Relaxed structures: Sc3MnS6

In Sc3MnS6, one Sc atom in 9 (site 1 of 3) was replaced by Zr, La or Pb. All runs used one cell of 30 atoms, in which the atoms and the lattice relaxed.

Sc3MnS6 (R3), spin-polarized, relaxed in HSE06:
{"group": "R3", "cell": {"a": 6.39, "c": 17.39}, "sites": [["Mn", "3a", 0, 0, 0.998], ["S", "9b", 0.0027, 0.697, 0.0919], ["S", "9b", 0.0096, 0.3162, 0.5936], ["Sc", "3a", 0, 0, 0.1901], ["Sc", "3a", 0, 0, 0.4972], ["Sc", "3a", 0, 0, 0.6891]]}

Zr substituting for Sc (site 1 of 3) in Sc3MnS6 (R3), 1 in 9, spin-polarized, relaxed in r2SCAN:
30
Lattice="3.1935 -5.5312 0 3.1935 5.5312 0 0 0 17.4694" pbc="T T T"
Mn 0 0 0.106
S 2.237 -3.588 1.314
S 5.183 -1.8 1.314
S 2.161 -0.143 1.314
Sc 3.193 1.844 2.507
Sc 3.193 -1.844 2.966
S 4.134 0.167 4.269
S 1.271 1.868 4.269
S 4.176 3.497 4.269
Sc 0 0 5.441
Mn 3.193 1.844 5.828
S 2.022 0.089 7.065
S 5.299 1.707 7.065
S 2.259 3.735 7.065
Sc 3.193 -1.844 8.326
Sc 0 0 8.774
S 4.162 -3.555 10.003
S 1.227 -1.827 10.003
S 4.191 -0.149 10.003
Sc 3.193 1.844 11.195
Mn 3.193 -1.844 11.649
S 2.181 0.11 12.905
S 5.201 1.834 12.905
S 2.198 3.587 12.905
Zr 0 0 14.192
Sc 3.193 1.844 14.579
S 4.408 0.025 15.864
S 1.012 1.701 15.864
S 4.161 3.805 15.864
Sc 3.193 -1.844 17.116

Zr substituting for Sc (site 1 of 3) in Sc3MnS6 (R3), 1 in 9, spin-polarized, relaxed in PBEsol:
30
Lattice="3.1452 -5.4477 0 3.1452 5.4477 0 0 0 17.2433" pbc="T T T"
Mn 0 0 0.065
S 2.219 -3.578 1.279
S 5.134 -1.737 1.279
S 2.083 -0.132 1.279
Sc 3.145 1.816 2.49
Sc 3.145 -1.816 2.911
S 4.055 0.15 4.225
S 1.248 1.861 4.225
S 4.133 3.437 4.225
Sc 0 0 5.366
Mn 3.145 1.816 5.739
S 2.009 0.112 6.98
S 5.189 1.684 6.98
S 2.238 3.652 6.98
Sc 3.145 -1.816 8.21
Sc 0 0 8.631
S 4.079 -3.5 9.903
S 1.22 -1.783 9.903
S 4.137 -0.165 9.903
Sc 3.145 1.816 11.061
Mn 3.145 -1.816 11.457
S 2.17 0.062 12.729
S 5.152 1.849 12.729
S 2.114 3.537 12.729
Zr 0 0 14.013
Sc 3.145 1.816 14.365
S 4.349 0.046 15.686
S 1.011 1.658 15.686
S 4.076 3.743 15.686
Sc 3.145 -1.816 16.902

Zr substituting for Sc (site 1 of 3) in Sc3MnS6 (R3), 1 in 9, spin-polarized, relaxed in HSE06:
30
Lattice="3.2042 -5.5499 0 3.2042 5.5499 0 0 0 17.4347" pbc="T T T"
Mn 0 0 0.127
S 2.247 -3.566 1.354
S 5.169 -1.821 1.354
S 2.196 -0.163 1.354
Sc 3.204 1.85 2.464
Sc 3.204 -1.85 2.962
S 4.141 0.207 4.285
S 1.313 1.86 4.285
S 4.159 3.482 4.285
Sc 0 0 5.439
Mn 3.204 1.85 5.813
S 2.029 0.104 7.02
S 5.304 1.705 7.02
S 2.28 3.741 7.02
Sc 3.204 -1.85 8.34
Sc 0 0 8.79
S 4.184 -3.57 9.938
S 1.225 -1.839 9.938
S 4.204 -0.141 9.938
Sc 3.204 1.85 11.162
Mn 3.204 -1.85 11.701
S 2.156 0.161 12.868
S 5.191 1.787 12.868
S 2.265 3.602 12.868
Zr 0 0 14.178
Sc 3.204 1.85 14.55
S 4.411 0.014 15.817
S 1.011 1.723 15.817
S 4.191 3.813 15.817
Sc 3.204 -1.85 17.063

La substituting for Sc (site 1 of 3) in Sc3MnS6 (R3), 1 in 9, spin-polarized, relaxed in r2SCAN:
30
Lattice="3.225 -5.5859 0 3.225 5.5859 0 0 0 17.3125" pbc="T T T"
Mn 0 0 0.029
S 2.282 -3.66 1.261
S 5.254 -1.78 1.261
S 2.139 -0.146 1.261
Sc 3.225 1.862 2.495
Sc 3.225 -1.862 2.96
S 4.193 0.144 4.174
S 1.253 1.883 4.174
S 4.229 3.56 4.174
Sc 0 0 5.339
Mn 3.225 1.862 5.81
S 2.019 0.038 7.045
S 5.407 1.729 7.045
S 2.249 3.818 7.045
Sc 3.225 -1.862 8.227
Sc 0 0 8.633
S 4.135 -3.609 10.009
S 1.257 -1.777 10.009
S 4.283 -0.2 10.009
Sc 3.225 1.862 11.118
Mn 3.225 -1.862 11.503
S 2.733 0.032 12.859
S 5.056 2.351 12.859
S 1.886 3.203 12.859
La 0 0 13.513
Sc 3.225 1.862 14.679
S 4.525 0.009 15.778
S 0.97 1.663 15.778
S 4.18 3.915 15.778
Sc 3.225 -1.862 16.953

La substituting for Sc (site 1 of 3) in Sc3MnS6 (R3), 1 in 9, spin-polarized, relaxed in PBEsol:
30
Lattice="3.1819 -5.5112 0 3.1819 5.5112 0 0 0 16.9286" pbc="T T T"
S 2.269 -3.655 1.196
S 5.212 -1.719 1.196
S 2.064 -0.138 1.196
Sc 3.182 1.837 2.424
Sc 3.182 -1.837 2.863
S 4.122 0.14 4.084
S 1.242 1.871 4.084
S 4.181 3.5 4.084
Sc 0 0 5.223
Mn 3.182 1.837 5.667
S 2.018 0.056 6.89
S 5.306 1.72 6.89
S 2.222 3.735 6.89
Sc 3.182 -1.837 8.092
Sc 0 0 8.441
S 4.048 -3.586 9.856
S 1.234 -1.713 9.856
S 4.263 -0.212 9.856
Sc 3.182 1.837 10.901
Mn 3.182 -1.837 11.291
S 2.754 0.013 12.635
S 4.976 2.378 12.635
S 1.816 3.12 12.635
La 0 0 13.044
Sc 3.182 1.837 14.387
S 4.08 -3.904 15.387
S 0.943 -1.582 15.387
S 4.522 -0.026 15.387
Sc 3.182 -1.837 16.535
Mn 0 0 16.907

La substituting for Sc (site 1 of 3) in Sc3MnS6 (R3), 1 in 9, spin-polarized, relaxed in HSE06:
30
Lattice="3.2364 -5.6057 0 3.2364 5.6057 0 0 0 17.1791" pbc="T T T"
S 2.296 -3.685 1.179
S 5.279 -1.775 1.179
S 2.134 -0.146 1.179
Sc 3.236 1.869 2.497
Sc 3.236 -1.869 2.953
S 4.223 0.134 4.076
S 1.241 1.881 4.076
S 4.245 3.591 4.076
Sc 0 0 5.284
Mn 3.236 1.869 5.845
S 2.257 -3.864 6.996
S 5.454 -1.719 6.996
S 1.998 -0.022 6.996
Sc 3.236 -1.869 8.192
Sc 0 0 8.579
S 4.168 -3.645 9.973
S 1.232 -1.787 9.973
S 4.309 -0.174 9.973
Sc 3.236 1.869 11.087
Mn 3.236 -1.869 11.459
S 2.757 0.051 12.856
S 5.05 2.362 12.856
S 1.902 3.192 12.856
La 0 0 13.269
Sc 3.236 1.869 14.612
S 4.14 -3.971 15.622
S 0.964 -1.6 15.622
S 4.606 -0.035 15.622
Sc 3.236 -1.869 16.802
Mn 0 0 17.166

Pb substituting for Sc (site 1 of 3) in Sc3MnS6 (R3), 1 in 9, spin-polarized, relaxed in r2SCAN:
30
Lattice="3.2095 -5.5591 0 3.2095 5.5591 0 0 0 17.4091" pbc="T T T"
Mn 0 0 0.039
S 2.279 -3.652 1.292
S 5.233 -1.759 1.292
S 2.116 -0.148 1.292
Sc 3.21 1.853 2.512
Sc 3.21 -1.853 2.972
S 4.169 0.145 4.21
S 1.251 1.876 4.21
S 4.209 3.538 4.21
Sc 0 0 5.391
Mn 3.21 1.853 5.826
S 2.01 0.062 7.081
S 5.361 1.71 7.081
S 2.258 3.788 7.081
Sc 3.21 -1.853 8.253
Sc 0 0 8.699
S 4.103 -3.56 10.039
S 1.284 -1.773 10.039
S 4.241 -0.225 10.039
Sc 3.21 1.853 11.14
Mn 3.21 -1.853 11.563
S 2.659 0.018 12.839
S 5.074 2.294 12.839
S 1.896 3.247 12.839
Pb 0 0 13.762
Sc 3.21 1.853 14.707
S 4.465 0.043 15.919
S 1.014 1.671 15.919
S 4.15 3.845 15.919
Sc 3.21 -1.853 17.05

Pb substituting for Sc (site 1 of 3) in Sc3MnS6 (R3), 1 in 9, spin-polarized, relaxed in PBEsol:
30
Lattice="3.1668 -5.485 0 3.1668 5.485 0 0 0 17.1063" pbc="T T T"
Mn 0 0 0.019
S 2.272 -3.642 1.257
S 5.185 -1.696 1.257
S 2.043 -0.147 1.257
Sc 3.167 1.828 2.456
Sc 3.167 -1.828 2.897
S 4.096 0.144 4.148
S 1.243 1.866 4.148
S 4.161 3.475 4.148
Sc 0 0 5.296
Mn 3.167 1.828 5.701
S 2.006 0.091 6.952
S 5.251 1.692 6.952
S 2.243 3.702 6.952
Sc 3.167 -1.828 8.126
Sc 0 0 8.536
S 4.021 -3.521 9.897
S 1.273 -1.722 9.897
S 4.206 -0.242 9.897
Sc 3.167 1.828 10.94
Mn 3.167 -1.828 11.37
S 1.835 -3.17 12.634
S 4.994 -2.311 12.634
S 2.671 -0.005 12.634
Pb 0 0 13.466
Sc 3.167 1.828 14.427
S 4.436 0.054 15.656
S 0.996 1.616 15.656
S 4.069 3.814 15.656
Sc 3.167 -1.828 16.73

Pb substituting for Sc (site 1 of 3) in Sc3MnS6 (R3), 1 in 9, spin-polarized, relaxed in HSE06:
30
Lattice="3.2215 -5.5798 0 3.2215 5.5798 0 0 0 17.3288" pbc="T T T"
Mn 0 0 0.019
S 2.292 -3.672 1.217
S 5.255 -1.759 1.217
S 2.117 -0.149 1.217
Sc 3.222 1.86 2.539
Sc 3.222 -1.86 2.983
S 4.205 0.129 4.123
S 1.231 1.874 4.123
S 4.229 3.577 4.123
Sc 0 0 5.347
Mn 3.222 1.86 5.878
S 1.982 0.003 7.069
S 5.45 1.715 7.069
S 2.233 3.862 7.069
Sc 3.222 -1.86 8.224
Sc 0 0 8.659
S 4.126 -3.569 10.035
S 1.289 -1.789 10.035
S 4.249 -0.222 10.035
Sc 3.222 1.86 11.113
Mn 3.222 -1.86 11.535
S 2.694 0.039 12.842
S 5.062 2.314 12.842
S 1.908 3.227 12.842
Pb 0 0 13.61
Sc 3.222 1.86 14.682
S 4.534 0.014 15.821
S 0.967 1.647 15.821
S 4.164 3.919 15.821
Sc 3.222 -1.86 16.963
